Relaxed structures: ZnAl2Se2Te2

In ZnAl2Se2Te2, every Al atom was replaced by Sc, Ga or In. Each began in the structure of ZnAl2Se2Te2, and the atoms and the lattice relaxed within its symmetry.

ZnSc2Se2Te2 (C2), held on the lattice of ZnAl2Se2Te2, relaxed in PBEsol (VASP):
{"group": "C2", "cell": {"a": 8.06, "b": 11.208, "c": 5.785, "beta": 133.93}, "sites": [["Sc", "2a", 0, 0.4885, 0], ["Sc", "2b", 0, 0.2692, 0.5], ["Se", "4c", 0.213, 0.8634, 0.9461], ["Te", "4c", 0.2261, 0.6363, 0.5161], ["Zn", "2a", 0, 0.9929, 0]]}
